Monoclinic Si4N4SeO from first principles

Si4N4SeO was modelled from Si2N2O (Cmc21) by replacing 50% of the O by Se in an ordered pattern.

We optimised the atoms and lattice with plane-wave PBEsol in VASP, keeping the symmetry. We then ran the hybrid HSE06@PBE (GPAW) and SCAN (VASP) on the result. For comparison we relaxed it with the machine-learned potential SevenNet-0.

Computing times, on virtual CPUs of a shared server
Method | k-points | One run
PBEsol (VASP) | 6×6×5 | not given
SCAN (VASP) | 6×6×5 | not given
HSE06@PBE (GPAW) | 3×3×3 | 95 s on 2 CPUs
SevenNet-0 | n/a | under 1 s on 1 CPU
One run is the wall time to compute the 10-atom cell from scratch, at fixed geometry with those k-points, plus any analysis of its bands, orbitals and charges, which differs between methods.

The HSE06@PBE k-mesh misses a band edge, which was reached by a step of 0.11 eV along the PBEsol bands. In PBEsol, the conduction edge lies off the points of symmetry and was only roughly located, which at times puts the electron mass 10% or more off.

The crystal is monoclinic, Cm (No. 8), with a = 5.478 Å, b = 9.624 Å, c = 4.837 Å, β = 90.9°. Its sites are N 4b (0.098, 0.236, 0.624), 4b (0.349, 0.305, 0.126); Se 2a (0.346, 0, 0.180); O 2a (0.818, 0, 0.699); Si 4b (0.137, 0.193, 0.280), 4b (0.334, 0.333, 0.773).

At 0 K, PBEsol finds no imaginary vibration at the zone centre.

Band gap (eV): PBEsol gives 4.09, HSE06@PBE gives 5.38, SCAN gives 4.76
Formation energy (eV/atom): PBEsol gives −1.323, SevenNet-0 gives −1.210
Volume per atom (Å³): PBEsol gives 12.75, SevenNet-0 gives 13.02
Mean static permittivity: PBEsol gives 7.9
Bulk modulus (GPa): PBEsol gives 136, SevenNet-0 gives 117
Harmonic-mean electron mass (m_e): PBEsol gives 0.631, SCAN gives 0.638
Mean electronic permittivity: PBEsol gives 4.48
Shear modulus (GPa): PBEsol gives 86, SevenNet-0 gives 69
Debye temperature from elasticity (K): PBEsol gives 707, SevenNet-0 gives 638

In PBEsol the gap is indirect; the valence edge is mainly Se p and N p.